Rb2AgVO4 (Cmc21)

The starting structure is that of Rb2LiVO4 (Cmc21), with Li replaced by Ag.

Method
VASP relaxed the atoms and the lattice in PBE+U, with PBE PAW potentials (O, V_pv, Rb_sv, Ag), a 520 eV cutoff, Gaussian smearing of 0.05 eV, U = 3.25 eV on V d and 4×4×3 k-points along the computed cell's own vectors. r2SCAN was run once at that geometry, with no U, from the same starting spins. The spins are collinear and spin–orbit coupling is left out, so no moment has an orbital part. An atom's moment is the part within a sphere round it, so the atoms' moments needn't add up to the cell's.

Computing times, on virtual CPUs of a shared server
Method | k-points | Work | Runs | Total CPU time
PBE+U (VASP) | 4×4×3 | 1 cell of 16 atoms, relaxed | 4 | 41 min
r2SCAN (VASP) | 4×4×3 | 1 cell of 16 atoms, fixed geometry | 1 | 28 min
A total includes any relaxation, mostly from another method's geometry, and further runs for band edges, spin states, other properties or references, whose cells and meshes can differ.

The PBE+U formation energy is against the pure elements, each relaxed by the same method but with no U on V. It includes the fitted corrections of Wang et al. (2021) that the Materials Project uses: −0.687 eV for each O and −1.700 eV for each V. In a test on known compounds, such values lay typically 0.05 eV per atom from measured enthalpies, and over 0.18 in one case of ten. It doesn't show whether the crystal is stable against other compounds.

Structure
The crystal is orthorhombic, Cmc21 (No. 36), with a = 6.083 Å, b = 13.047 Å, c = 8.085 Å. These and the sites are of the conventional cell, and the computed one has 16 atoms.

Element | Site | Position | Spin moment in PBE+U (μB) | Spin moment in r2SCAN (μB)
O | 8b | 0.2698, 0.1086, 0.2058 | 0.00 | 0.00
O | 4a | 0, 0.3751, 0.4032 | 0.00 | 0.00
O | 4a | 0, 0.2010, 0.6299 | 0.00 | 0.00
V | 4a | 0, 0.6651, 0.1120 | 0.00 | 0.00
Rb | 4a | 0, 0.4041, 0.0487 | 0.00 | 0.00
Rb | 4a | 0, 0.0649, 0.8934 | 0.00 | 0.00
Ag | 4a | 0, 0.2048, 0.3225 | 0.00 | 0.00

Results
Property | Method and value
Net spin moment of the 16-atom cell | PBE+U gives 0.00 μB, r2SCAN gives 0.00 μB
Formation energy | PBE+U gives −1.928 eV/atom
Volume | PBE+U gives 20.05 Å³ per atom

In PBE+U the state given has no atom with a moment of 0.1 μB or more, and a gap at the computed k-points. Its spins started with sizes of 3 μB on V. The crystal was first relaxed from a start with parallel spins, and one other pattern of signs was then tried at that geometry. That ended with much the same moments as the first. An order that wasn't tried may lie lower. The relaxation kept the symmetry of the atoms and their starting spins. Any distortions of under 0.02 Å were then averaged out.